Fe7CoPdNi5 (P4mm)

The starting structure is that of NiFe (P4/mmm), with 1/7 of the Ni replaced by Pd and 1/7 of the Ni replaced by Co in one ordered arrangement.

Method
Structure relaxed by PBEsol in the program VASP. Also run on that structure: rSCAN (VASP). Relaxed separately: the machine-learned potential MACE-MPA-0.

Computing times, on virtual CPUs of a shared Intel Xeon server
Method | k-points | One run
PBEsol (VASP) | 12×12×1 | 3.2 min on 12 CPUs
rSCAN (VASP) | 12×12×1 | 41 min on 8 CPUs
MACE-MPA-0 | n/a | under 1 s on 1 CPU
One run is the wall time to compute the 14-atom cell from scratch, at fixed geometry with those k-points, plus any analysis of its bands, orbitals and charges, which differs between methods.

The spins were started parallel, and another order may lie lower.

Structure
Tetragonal, P4mm (No. 99), with a = 2.514 Å, c = 24.655 Å
Fe 1a (0, 0, 0.0095), 1a (0, 0, 0.1474), 1a (0, 0, 0.2878), 1a (0, 0, 0.4281), 1a (0, 0, 0.5687), 1a (0, 0, 0.7091), 1a (0, 0, 0.8494)
Co 1b (1/2, 1/2, 0.0785)
Ni 1b (1/2, 1/2, 0.2174), 1b (1/2, 1/2, 0.3579), 1b (1/2, 1/2, 0.4984), 1b (1/2, 1/2, 0.6388), 1b (1/2, 1/2, 0.7796)
Pd 1b (1/2, 1/2, 0.9294)

Properties
Method | Formation energy (eV/atom) | Spin moment per atom (μB) | Volume per atom (Å³) | Bulk modulus (GPa)
PBEsol | −0.015 | 1.65 | 11.13 | n/a
MACE-MPA-0 | −0.017 | n/a | 11.83 | 165
rSCAN | n/a | 1.79 | n/a | n/a

It has no band gap in PBEsol, and the states at the Fermi level are mainly Fe d and Ni d. In Quantum ESPRESSO, PBEsol converged to another spin state. The force field EAM has no result, as it relaxes the parent to another structure.

Stability
At 0 K, MACE-MPA-0 finds no imaginary vibration at the zone centre.